Relaxed structures: Hf2N2O

Biaxial strain was applied to Hf2N2O in the (001) plane. Positive strain is tensile. Indices refer to the conventional cell of the ordered crystal (C2/c). On the hexagonal axes of the simpler crystal in which N and O aren't told apart, (001) is of the type {0001}. The atoms and the rest of the lattice relaxed, so that the only stress is the imposed one.

Hf2N2O (C2/c), -1% biaxial strain in the (001) plane, relaxed in r2SCAN (VASP):
{"group": "C2/c", "cell": {"a": 9.417, "b": 5.33, "c": 5.74, "beta": 121.89}, "sites": [["Hf", "8f", 0.1108, 0.2608, 0.5702], ["N", "8f", 0.1498, 0.3912, 0.2479], ["O", "4e", 0, 0.0571, 0.75]]}

Hf2N2O (C2/c), -1% biaxial strain in the (001) plane, relaxed in PBEsol (VASP):
{"group": "C2/c", "cell": {"a": 9.413, "b": 5.312, "c": 5.706, "beta": 121.94}, "sites": [["Hf", "8f", 0.111, 0.2603, 0.5706], ["N", "8f", 0.149, 0.3895, 0.2465], ["O", "4e", 0, 0.056, 0.75]]}

Hf2N2O (C2/c), -2% biaxial strain in the (001) plane, relaxed in r2SCAN (VASP):
{"group": "C2/c", "cell": {"a": 9.321, "b": 5.276, "c": 5.766, "beta": 121.46}, "sites": [["Hf", "8f", 0.1102, 0.2604, 0.5688], ["N", "8f", 0.15, 0.3913, 0.2479], ["O", "4e", 0, 0.0578, 0.75]]}

Hf2N2O (C2/c), -2% biaxial strain in the (001) plane, relaxed in PBEsol (VASP):
{"group": "C2/c", "cell": {"a": 9.318, "b": 5.258, "c": 5.735, "beta": 121.51}, "sites": [["Hf", "8f", 0.1103, 0.2599, 0.569], ["N", "8f", 0.1492, 0.3897, 0.2466], ["O", "4e", 0, 0.0568, 0.75]]}

Hf2N2O (C2/c), -3% biaxial strain in the (001) plane, relaxed in r2SCAN (VASP):
{"group": "C2/c", "cell": {"a": 9.226, "b": 5.222, "c": 5.793, "beta": 121.02}, "sites": [["Hf", "8f", 0.1096, 0.2599, 0.5674], ["N", "8f", 0.1502, 0.3915, 0.2479], ["O", "4e", 0, 0.0585, 0.75]]}

Hf2N2O (C2/c), -3% biaxial strain in the (001) plane, relaxed in PBEsol (VASP):
{"group": "C2/c", "cell": {"a": 9.223, "b": 5.204, "c": 5.765, "beta": 121.06}, "sites": [["Hf", "8f", 0.1097, 0.2594, 0.5674], ["N", "8f", 0.1494, 0.3899, 0.2467], ["O", "4e", 0, 0.0576, 0.75]]}

Hf2N2O (C2/c), -3% biaxial strain in the (001) plane, other dimensions held, relaxed in r2SCAN (VASP):
{"group": "C2/c", "cell": {"a": 9.226, "b": 5.222, "c": 5.668, "beta": 121.53}, "sites": [["Hf", "8f", 0.1105, 0.2597, 0.5705], ["N", "8f", 0.1494, 0.3896, 0.2461], ["O", "4e", 0, 0.0557, 0.75]]}

Hf2N2O (C2/c), -3% biaxial strain in the (001) plane, other dimensions held, relaxed in PBEsol (VASP):
{"group": "C2/c", "cell": {"a": 9.223, "b": 5.204, "c": 5.629, "beta": 121.58}, "sites": [["Hf", "8f", 0.1108, 0.2593, 0.5713], ["N", "8f", 0.1485, 0.3875, 0.2444], ["O", "4e", 0, 0.0543, 0.75]]}
